Relaxed structures: HfNbO4

The crystal structure of HfNbO4 was changed from P-4m2 to I41/a or Cmmm. The composition was held, and the atoms and the lattice relaxed within each structure's symmetry.

HfNbO4 (Cmmm), unstable to distortion according to a learned potential, relaxed in PBEsol (GPAW):
{"group": "Cmmm", "cell": {"a": 6.794, "b": 6.909, "c": 3.1}, "sites": [["Hf", "2b", 0, 0.5, 0], ["Nb", "2d", 0, 0, 0.5], ["O", "4h", 0.2025, 0.5, 0.5], ["O", "4i", 0, 0.1975, 0]]}
